Relaxed structures: TaW2ZrS8

In TaW2ZrS8, a fraction x of the S atoms was replaced by Se. Every composition used one cell of 12 atoms with 8 of these sites, and the atoms and the lattice relaxed.

TaW2ZrS8 (Pmm2), relaxed in r2SCAN+D3(BJ) (VASP):
{"group": "Pmm2", "cell": {"a": 3.286, "b": 12.252, "c": 5.764}, "sites": [["S", "2g", 0, 0.126, 0.1599], ["S", "2g", 0, 0.3758, 0.8205], ["S", "2h", 0.5, 0.1233, 0.6692], ["S", "2h", 0.5, 0.3669, 0.3487], ["Ta", "1c", 0.5, 0, 0.3264], ["W", "1a", 0, 0, 0.8347], ["W", "1d", 0.5, 0.5, 0.6578], ["Zr", "1b", 0, 0.5, 0.1843]]}

TaW2ZrSeS7 (Pm), relaxed in PBE+D3(BJ) (VASP):
{"group": "Pm", "cell": {"a": 5.735, "b": 3.276, "c": 12.14, "beta": 90.41}, "sites": [["S", "1a", 0.1792, 0, 0.6215], ["S", "1a", 0.1798, 0, 0.368], ["S", "1a", 0.8386, 0, 0.875], ["S", "1a", 0.842, 0, 0.1309], ["S", "1b", 0.3283, 0.5, 0.877], ["S", "1b", 0.3318, 0.5, 0.1287], ["S", "1b", 0.6491, 0.5, 0.361], ["Se", "1b", 0.6564, 0.5, 0.6442], ["Ta", "1b", 0.6718, 0.5, 0.0031], ["W", "1a", 0.1658, 0, 0.0029], ["W", "1b", 0.337, 0.5, 0.4956], ["Zr", "1a", 0.8202, 0, 0.4922]]}

TaW2ZrSe5S3 (Pm), relaxed in PBE+D3(BJ) (VASP):
{"group": "Pm", "cell": {"a": 5.827, "b": 3.34, "c": 12.508, "beta": 91.36}, "sites": [["S", "1a", 0.1771, 0, 0.1215], ["S", "1a", 0.8046, 0, 0.3776], ["S", "1b", 0.6734, 0.5, 0.8832], ["Se", "1a", 0.1642, 0, 0.864], ["Se", "1a", 0.8175, 0, 0.6319], ["Se", "1b", 0.329, 0.5, 0.3524], ["Se", "1b", 0.3407, 0.5, 0.6384], ["Se", "1b", 0.6882, 0.5, 0.137], ["Ta", "1b", 0.3391, 0.5, 0.0013], ["W", "1a", 0.8448, 0, 0.0016], ["W", "1b", 0.6514, 0.5, 0.4963], ["Zr", "1a", 0.1699, 0, 0.4948]]}

TaW2ZrSe6S2 (Pm), relaxed in PBE+D3(BJ) (VASP):
{"group": "Pm", "cell": {"a": 5.863, "b": 3.356, "c": 12.56, "beta": 90.44}, "sites": [["S", "1a", 0.8165, 0, 0.3801], ["S", "1b", 0.6712, 0.5, 0.877], ["Se", "1a", 0.1585, 0, 0.8644], ["Se", "1a", 0.1641, 0, 0.1287], ["Se", "1a", 0.8208, 0, 0.6328], ["Se", "1b", 0.3422, 0.5, 0.3561], ["Se", "1b", 0.3445, 0.5, 0.6391], ["Se", "1b", 0.6752, 0.5, 0.1333], ["Ta", "1b", 0.3422, 0.5, 0.9962], ["W", "1a", 0.8271, 0, 0.9971], ["W", "1b", 0.6598, 0.5, 0.4982], ["Zr", "1a", 0.1779, 0, 0.497]]}

TaW2ZrSe8 (Pmm2), relaxed in PBE+D3(BJ) (VASP):
{"group": "Pmm2", "cell": {"a": 3.39, "b": 12.664, "c": 5.921}, "sites": [["Se", "2g", 0, 0.1334, 0.161], ["Se", "2g", 0, 0.3701, 0.8226], ["Se", "2h", 0.5, 0.1293, 0.6682], ["Se", "2h", 0.5, 0.3599, 0.3453], ["Ta", "1c", 0.5, 0, 0.3249], ["W", "1a", 0, 0, 0.8376], ["W", "1d", 0.5, 0.5, 0.6585], ["Zr", "1b", 0, 0.5, 0.1849]]}
